Relaxed structures: HfSSe

One point defect at a time was put into HfSSe: Se-on-S antisite; Hf vacancy; S interstitial. The perfect cell has 27 atoms. Its lattice was held, and the atoms relaxed.

A neutral S interstitial in HfSSe (P3m1), 27-atom cell, relaxed in PBE+D3(BJ) (GPAW):
28
Lattice="-6.3394 0 -5.9125 -3.1697 -5.49 5.9125 -3.1697 5.49 5.9125" pbc="T T T"
S -5.513 -0.63 -1.802
S -7.297 0.4 -1.802
Hf -7.32 -1.698 -0.271
Hf -4.109 0.023 0.121
Hf -7.435 1.943 0.121
Se -8.408 -3.583 1.484
Se -2.026 -0.025 1.522
Se -8.517 3.723 1.522
Se -5.351 -1.825 1.574
Se -8.414 -0.057 1.574
Se -5.292 1.814 1.626
S -3.251 -1.817 4.4
S -9.457 1.766 4.4
S -6.363 -3.651 4.502
S -9.49 -1.846 4.502
S -6.345 -0.01 4.491
S -3.253 1.816 4.464
S -6.31 3.581 4.464
Hf -4.179 -3.624 5.813
Hf -10.558 0.058 5.813
Hf -4.233 3.648 5.791
Hf -7.39 -1.82 5.889
Hf -4.244 -0.007 5.919
Hf -7.393 1.811 5.919
Se -5.265 -1.855 7.527
Se -8.483 0.003 7.527
Se -5.274 1.846 7.523
S -6.331 0.015 10.326
